Relaxed structures: Ge

In pure Ge, one Ge atom in 32 (site 2 of 2) was replaced by B or Al. All runs used one cell of 32 atoms, in which the atoms and the lattice relaxed.

B substituting for Ge (site 2 of 2) in Ge (P63/mmc), 1 in 32, relaxed in PBE (GPAW):
{"group": "P3m1", "cell": {"a": 8.034, "c": 13.226}, "sites": [["B", "1a", 0, 0, 0.344], ["Ge", "1a", 0, 0, 0.1798], ["Ge", "1b", "1/3", "2/3", 0.0938], ["Ge", "1b", "1/3", "2/3", 0.405], ["Ge", "1b", "1/3", "2/3", 0.5918], ["Ge", "1b", "1/3", "2/3", 0.9074], ["Ge", "1c", "2/3", "1/3", 0.6501], ["Ge", "1c", "2/3", "1/3", 0.8428], ["Ge", "3d", 0.1659, 0.3317, 0.6555], ["Ge", "3d", 0.1663, 0.3325, 0.8435], ["Ge", "3d", 0.2976, 0.1488, 0.3984], ["Ge", "3d", 0.3257, 0.1629, 0.0976], ["Ge", "3d", 0.3298, 0.1649, 0.5864], ["Ge", "3d", 0.3319, 0.1659, 0.9099], ["Ge", "3d", 0.5004, 0.0007, 0.1579], ["Ge", "3d", 0.5021, 0.0041, 0.346]]}
